Trigonal PdGaSn from first principles

PdGaSn was modelled from AgInSb (R3m; itself made from In by substitution) by replacing Sb by Sn, then replacing Ag by Pd, then replacing In by Ga.

The geometry is from r2SCAN (VASP, 450 eV cutoff) under symmetry constraints. Values from PBEsol (GPAW) and the machine-learned potential PET-OMat-S follow a separate relaxation.

Computing times, on virtual CPUs of a shared Intel Xeon server
Method | k-points | One run
r2SCAN (VASP) | 13×13×13 | not given
r2SCAN (GPAW) | 13×13×13 | 12 min on 6 CPUs
PBEsol (GPAW) | 13×13×13 | 3.6 min on 6 CPUs
MS-PBEl (VASP) | 13×13×13 | not given
PET-OMat-S | n/a | under 1 s on 1 CPU
PBEsol+DMFT (w2dynamics) | 12×12×12 | not given
One run is the wall time to compute the 3-atom cell from scratch, at fixed geometry with those k-points, plus any analysis of its bands, orbitals and charges, which differs between methods. DMFT's k-points and times are for primitive cells, which can have fewer atoms, and one run covers its bands and all the iterations of its loop.

A machine-learned potential finds that this structure, once disturbed, distorts and gains at least 43 meV per atom. The Fermi velocity is from interpolated bands, which at times puts it 10 to 20% too low. The density of states is a broadened average over interpolated bands, and can be 20% or more from the value at the Fermi level itself.

The crystal is trigonal (R3m). Its primitive cell in extended XYZ format, in Å:
3
Lattice="1.6163 2.7996 0 -1.6163 2.7996 0 0 -1.8664 6.3277" pbc="T T T"
Pd 0 0 4.331
Ga 0 3.733 6.116
Sn 0 3.733 2.208

At 0 K, PET-OMat-S finds it unstable against strain.

Property | r2SCAN | PBEsol | PET-OMat-S
Formation energy (eV/atom) | −0.167 | −0.278 | −0.253
Volume per atom (Å³) | 19.09 | 18.58 | 19.67
Density of states at E_F (states/eV per atom) | 0.39 | 0.39 | n/a
Mean Fermi velocity (10⁵ m/s) | 7.8 | 7.6 | n/a

It has no band gap in r2SCAN. Dynamical mean-field theory (PBEsol+DMFT in w2dynamics; U = 5.1 eV and J = 0.7 eV on Pd d) describes the paramagnet at 600 K. Such results depend on U and J. The paramagnet is a Fermi liquid. It has a mass enhancement of 1.0 and no large unscreened d moment.